Computed properties of Li4Mg2PbSn (R-3m)

Li4Mg2PbSn was derived from Li4Cd2PbSn (R-3m; itself made from Li2CdSn by substitution) by replacing Cd by Mg.

Structure relaxed by PBE in the program GPAW. Relaxed separately: the machine-learned potential SevenNet-l3i5.

Computing times, on virtual CPUs of a shared server
Method | k-points | One run
PBE (GPAW) | 9×9×9 | 4.8 min on 6 CPUs
SevenNet-l3i5 | n/a | under 1 s on 1 CPU
One run is the wall time to compute the 8-atom cell from scratch, at fixed geometry with those k-points, plus any analysis of its bands, orbitals and charges, which differs between methods.

The density of states is a broadened average over interpolated bands, and can be 20% or more from the value at the Fermi level itself.

The crystal is trigonal, R-3m (No. 166, hexagonal axes), with a = 4.771 Å, c = 23.392 Å. Its sites are Li 6c (0, 0, 0.3757), 6c (0, 0, 0.1258); Mg 6c (0, 0, 0.2490); Sn 3b (0, 0, 1/2); Pb 3a (0, 0, 0).

At 0 K, SevenNet-l3i5 finds no imaginary vibration in a supercell of 64 atoms.

Method | Formation energy (eV/atom) | Volume per atom (Å³) | Bulk modulus (GPa) | Density of states at E_F (states/eV per atom)
PBE | −0.304 | 19.21 | n/a | 0.23
SevenNet-l3i5 | −0.285 | 19.18 | 35 | n/a

It has no band gap in PBE.